Trigonal Ta2ZrSi2C5 from first principles

This crystal was modelled from Ta2TiSi2C5 (P3m1; itself made from SiC by substitution) by replacing Ti by Zr.

How was it computed?
Our DFT code relaxed the cell in r2SCAN, with our DFT code's soft PAW datasets, plane waves to 500 eV, Gaussian smearing of 0.1 eV. A copy was also relaxed with the hybrid HSE06 (our DFT code), PBEsol (our DFT code) and the machine-learned potential PET-MAD-S 1.6.

Computing times, on virtual CPUs of a shared Intel Xeon server
Method | k-points | One run
r2SCAN (our DFT code) | 10×10×2 | 83 s on 1 CPU
PBEsol (our DFT code) | 10×10×2 | 64 s on 1 CPU
r2SCAN+SOC (our DFT code) | 10×10×2 | 2.7 min on 2 CPUs
OFR2 (VASP) | 10×10×2 | not given
HSE06 (our DFT code) | 10×10×2 | 4.5 min on 2 CPUs
PET-MAD-S 1.6 | n/a | under 1 s on 1 CPU
One run is the wall time to compute the 10-atom cell from scratch, at fixed geometry with those k-points, plus any analysis of its bands, orbitals and charges, which differs between methods.

The formation energy's elemental references include diamond-cubic C. HSE06 tends to make a metal's bands too wide and its moments too large, so a GGA is often nearer to measurement. The density of states is a broadened average over interpolated bands, and can be 20% or more from the value at the Fermi level itself.

Where are the atoms?
data_Ta2ZrSi2C5
_symmetry_space_group_name_H-M 'P3m1'
_symmetry_Int_Tables_number 156
_cell_length_a 3.29
_cell_length_b 3.29
_cell_length_c 13.902
_cell_angle_alpha 90
_cell_angle_beta 90
_cell_angle_gamma 120
loop_
_atom_site_label
_atom_site_fract_x
_atom_site_fract_y
_atom_site_fract_z
C1 0 0 0.9464
C2 0.6667 0.3333 0.3513
C3 0.3333 0.6667 0.1737
C4 0 0 0.5303
C5 0.3333 0.6667 0.743
Si1 0 0 0.3925
Si2 0.6667 0.3333 0.2127
Zr1 0.3333 0.6667 0.0096
Ta1 0 0 0.7976
Ta2 0.3333 0.6667 0.5929

What is known of its stability?
At 0 K, r2SCAN finds no imaginary vibration at the zone centre.

What does the calculation predict?
Property | r2SCAN | HSE06 | PBEsol | PET-MAD-S 1.6
Formation energy (eV/atom) | −0.110 | −0.031 | 0.013 | −0.157
Volume per atom (Å³) | 13.03 | 12.95 | 12.86 | 13.01
Bulk modulus (GPa) | n/a | n/a | n/a | 195
Density of states at E_F (states/eV per atom) | 0.30 | 0.18 | 0.37 | n/a
Highest phonon at Γ (cm⁻¹) | 766 | n/a | 747 | 813

It has no band gap in r2SCAN. It has none in HSE06 either.